Relaxed structures: BiSb5Se6Te3

In BiSb5Se6Te3, every Sb atom was replaced by Sc or As. Each began in the structure of BiSb5Se6Te3, and the atoms and the lattice relaxed within its symmetry.

BiSb5Se6Te3 (P3m1), relaxed in rev-vdW-DF2 (VASP):
{"group": "P3m1", "cell": {"a": 4.17, "c": 29.039}, "sites": [["Bi", "1b", "1/3", "2/3", 0.0714], ["Sb", "1a", 0, 0, 0.4062], ["Sb", "1a", 0, 0, 0.595], ["Sb", "1b", "1/3", "2/3", 0.2642], ["Sb", "1c", "2/3", "1/3", 0.7369], ["Sb", "1c", "2/3", "1/3", 0.9258], ["Se", "1a", 0, 0, 0.2123], ["Se", "1a", 0, 0, 0.7889], ["Se", "1b", "1/3", "2/3", 0.4582], ["Se", "1b", "1/3", "2/3", 0.8742], ["Se", "1c", "2/3", "1/3", 0.126], ["Se", "1c", "2/3", "1/3", 0.543], ["Te", "1a", 0, 0, 0.9965], ["Te", "1b", "1/3", "2/3", 0.666], ["Te", "1c", "2/3", "1/3", 0.3352]]}

BiSb5Se6Te3 (P3m1), relaxed in r2SCAN+D3(BJ) (VASP):
{"group": "P3m1", "cell": {"a": 4.134, "c": 29.496}, "sites": [["Bi", "1b", "1/3", "2/3", 0.0701], ["Sb", "1a", 0, 0, 0.4047], ["Sb", "1a", 0, 0, 0.5965], ["Sb", "1b", "1/3", "2/3", 0.2658], ["Sb", "1c", "2/3", "1/3", 0.7353], ["Sb", "1c", "2/3", "1/3", 0.9273], ["Se", "1a", 0, 0, 0.2155], ["Se", "1a", 0, 0, 0.7856], ["Se", "1b", "1/3", "2/3", 0.4551], ["Se", "1b", "1/3", "2/3", 0.8774], ["Se", "1c", "2/3", "1/3", 0.123], ["Se", "1c", "2/3", "1/3", 0.5461], ["Te", "1a", 0, 0, 0.9965], ["Te", "1b", "1/3", "2/3", 0.6659], ["Te", "1c", "2/3", "1/3", 0.3353]]}

BiSc5Se6Te3 (P3m1), relaxed in rev-vdW-DF2 (VASP):
{"group": "P3m1", "cell": {"a": 4.01, "c": 29.081}, "sites": [["Bi", "1b", "1/3", "2/3", 0.0691], ["Sc", "1a", 0, 0, 0.4048], ["Sc", "1a", 0, 0, 0.5972], ["Sc", "1b", "1/3", "2/3", 0.2696], ["Sc", "1c", "2/3", "1/3", 0.7325], ["Sc", "1c", "2/3", "1/3", 0.9248], ["Se", "1a", 0, 0, 0.2264], ["Se", "1a", 0, 0, 0.7751], ["Se", "1b", "1/3", "2/3", 0.4473], ["Se", "1b", "1/3", "2/3", 0.8818], ["Se", "1c", "2/3", "1/3", 0.1249], ["Se", "1c", "2/3", "1/3", 0.5541], ["Te", "1a", 0, 0, 0.9911], ["Te", "1b", "1/3", "2/3", 0.6645], ["Te", "1c", "2/3", "1/3", 0.3368]]}

BiSc5Se6Te3 (P3m1), relaxed in r2SCAN+D3(BJ) (VASP):
{"group": "P3m1", "cell": {"a": 4.013, "c": 29.083}, "sites": [["Bi", "1b", "1/3", "2/3", 0.0685], ["Sc", "1a", 0, 0, 0.4048], ["Sc", "1a", 0, 0, 0.5974], ["Sc", "1b", "1/3", "2/3", 0.2694], ["Sc", "1c", "2/3", "1/3", 0.7328], ["Sc", "1c", "2/3", "1/3", 0.9251], ["Se", "1a", 0, 0, 0.2268], ["Se", "1a", 0, 0, 0.7748], ["Se", "1b", "1/3", "2/3", 0.4468], ["Se", "1b", "1/3", "2/3", 0.8827], ["Se", "1c", "2/3", "1/3", 0.1231], ["Se", "1c", "2/3", "1/3", 0.5549], ["Te", "1a", 0, 0, 0.9915], ["Te", "1b", "1/3", "2/3", 0.6648], ["Te", "1c", "2/3", "1/3", 0.3368]]}

BiAs5Se6Te3 (P3m1), relaxed in rev-vdW-DF2 (VASP):
{"group": "P3m1", "cell": {"a": 3.968, "c": 28.08}, "sites": [["As", "1a", 0, 0, 0.408], ["As", "1a", 0, 0, 0.5963], ["As", "1b", "1/3", "2/3", 0.2719], ["As", "1c", "2/3", "1/3", 0.7324], ["As", "1c", "2/3", "1/3", 0.9205], ["Bi", "1b", "1/3", "2/3", 0.0695], ["Se", "1a", 0, 0, 0.2217], ["Se", "1a", 0, 0, 0.7827], ["Se", "1b", "1/3", "2/3", 0.4581], ["Se", "1b", "1/3", "2/3", 0.8712], ["Se", "1c", "2/3", "1/3", 0.1299], ["Se", "1c", "2/3", "1/3", 0.5461], ["Te", "1a", 0, 0, 0.9876], ["Te", "1b", "1/3", "2/3", 0.6643], ["Te", "1c", "2/3", "1/3", 0.3397]]}

BiAs5Se6Te3 (P3m1), relaxed in r2SCAN+D3(BJ) (VASP):
{"group": "P3m1", "cell": {"a": 3.925, "c": 28.578}, "sites": [["As", "1a", 0, 0, 0.4062], ["As", "1a", 0, 0, 0.5978], ["As", "1b", "1/3", "2/3", 0.2736], ["As", "1c", "2/3", "1/3", 0.7305], ["As", "1c", "2/3", "1/3", 0.9225], ["Bi", "1b", "1/3", "2/3", 0.0681], ["Se", "1a", 0, 0, 0.2249], ["Se", "1a", 0, 0, 0.7792], ["Se", "1b", "1/3", "2/3", 0.4549], ["Se", "1b", "1/3", "2/3", 0.8748], ["Se", "1c", "2/3", "1/3", 0.1267], ["Se", "1c", "2/3", "1/3", 0.5492], ["Te", "1a", 0, 0, 0.9879], ["Te", "1b", "1/3", "2/3", 0.6641], ["Te", "1c", "2/3", "1/3", 0.3397]]}

BiAs5Se6Te3 (P3m1), held on the lattice of BiSb5Se6Te3, relaxed in HSE06+D3 (VASP):
{"group": "P3m1", "cell": {"a": 4.111, "c": 29.736}, "sites": [["As", "1a", 0, 0, 0.4276], ["As", "1a", 0, 0, 0.6016], ["As", "1b", "1/3", "2/3", 0.3044], ["As", "1c", "2/3", "1/3", 0.7246], ["As", "1c", "2/3", "1/3", 0.9025], ["Bi", "1b", "1/3", "2/3", 0.0377], ["Se", "1a", 0, 0, 0.2615], ["Se", "1a", 0, 0, 0.768], ["Se", "1b", "1/3", "2/3", 0.4712], ["Se", "1b", "1/3", "2/3", 0.86], ["Se", "1c", "2/3", "1/3", 0.0903], ["Se", "1c", "2/3", "1/3", 0.5582], ["Te", "1a", 0, 0, 0.9632], ["Te", "1b", "1/3", "2/3", 0.6631], ["Te", "1c", "2/3", "1/3", 0.3661]]}

BiAs5Se6Te3 (P3m1), held on the lattice of BiSb5Se6Te3, relaxed in rev-vdW-DF2 (VASP):
{"group": "P3m1", "cell": {"a": 4.171, "c": 28.995}, "sites": [["As", "1a", 0, 0, 0.4259], ["As", "1a", 0, 0, 0.6003], ["As", "1b", "1/3", "2/3", 0.2974], ["As", "1c", "2/3", "1/3", 0.7285], ["As", "1c", "2/3", "1/3", 0.9029], ["Bi", "1b", "1/3", "2/3", 0.0433], ["Se", "1a", 0, 0, 0.252], ["Se", "1a", 0, 0, 0.7747], ["Se", "1b", "1/3", "2/3", 0.4722], ["Se", "1b", "1/3", "2/3", 0.8577], ["Se", "1c", "2/3", "1/3", 0.098], ["Se", "1c", "2/3", "1/3", 0.5543], ["Te", "1a", 0, 0, 0.9664], ["Te", "1b", "1/3", "2/3", 0.6645], ["Te", "1c", "2/3", "1/3", 0.3618]]}

BiAs5Se6Te3 (P3m1), held on the lattice of BiSb5Se6Te3, relaxed in r2SCAN+D3(BJ) (VASP):
{"group": "P3m1", "cell": {"a": 4.134, "c": 29.471}, "sites": [["As", "1a", 0, 0, 0.4251], ["As", "1a", 0, 0, 0.6018], ["As", "1b", "1/3", "2/3", 0.2999], ["As", "1c", "2/3", "1/3", 0.7266], ["As", "1c", "2/3", "1/3", 0.9039], ["Bi", "1b", "1/3", "2/3", 0.0411], ["Se", "1a", 0, 0, 0.2557], ["Se", "1a", 0, 0, 0.7713], ["Se", "1b", "1/3", "2/3", 0.4699], ["Se", "1b", "1/3", "2/3", 0.8603], ["Se", "1c", "2/3", "1/3", 0.0945], ["Se", "1c", "2/3", "1/3", 0.5572], ["Te", "1a", 0, 0, 0.9658], ["Te", "1b", "1/3", "2/3", 0.6643], ["Te", "1c", "2/3", "1/3", 0.3626]]}
